Crystal record: CeZn2GaAl (Imm2)

CeZn2GaAl was built from LaZn2GaAl (Imm2) by replacing La by Ce.

PBEsol: plane-wave DFT (our DFT code), gave the structure
HSE06: hybrid DFT (our DFT code), relaxed for itself
PET-OMat-S: machine-learned potential, relaxed for itself

Computing times, on virtual CPUs of a shared Intel Xeon server
Method | k-points | One run
PBEsol (our DFT code) | 9×9×9 | 2 min on 4 CPUs
rMS-RPBEl (VASP) | 9×9×9 | not given
r2SCAN (our DFT code) | 9×9×9 | 72 s on 6 CPUs
HSE06 (our DFT code) | 7×7×7 | 9.8 min on 16 CPUs
PET-OMat-S | n/a | under 1 s on 1 CPU
One run is the wall time to compute the 5-atom cell from scratch, at fixed geometry with those k-points, plus any analysis of its bands, orbitals and charges, which differs between methods.

HSE06 tends to make a metal's bands too wide and its moments too large, so a GGA is often nearer to measurement. The density of states is a broadened average over interpolated bands, and can be 20% or more from the value at the Fermi level itself. Bulk CeZn2GaAl was computed with parallel spins. At its relaxed geometry under PBEsol, the lower of two antiparallel starts ends within 15 meV per magnetic atom, so the true order is left open.

{"space_group": "Imm2 (No. 44)", "abc_angstrom": [4.145, 4.145, 10.667], "angles": [90, 90, 90], "sites": [["Al", "2b", 0.5, 0, 0.2504], ["Zn", "2a", 0, 0, 0.6191], ["Zn", "2b", 0, 0.5, 0.2512], ["Ga", "2a", 0, 0, 0.3936], ["Ce", "2a", 0, 0, 0.9999]]}

Property | PBEsol | HSE06 | PET-OMat-S
Formation energy (eV/atom) | −0.391 | −0.674 | −0.413
Spin moment per atom (μB) | 0.14 | 0.20 | n/a
Volume per atom (Å³) | 18.33 | 19.55 | 19.24
Bulk modulus (GPa) | n/a | n/a | 71
Density of states at E_F (states/eV per atom) | 2.01 | 0.20 | n/a
Shear modulus (GPa) | n/a | n/a | 47

It has no band gap in PBEsol, and the states at the Fermi level are mainly Ce f. It has none in HSE06 either. In GPAW, PBEsol gives a density of states at E_F of 2.36 states/eV per atom. Local-orbital PBEsol in the program CP2K has no result, as it failed a test of convergence.

At 0 K, PBEsol finds no imaginary vibration at the zone centre.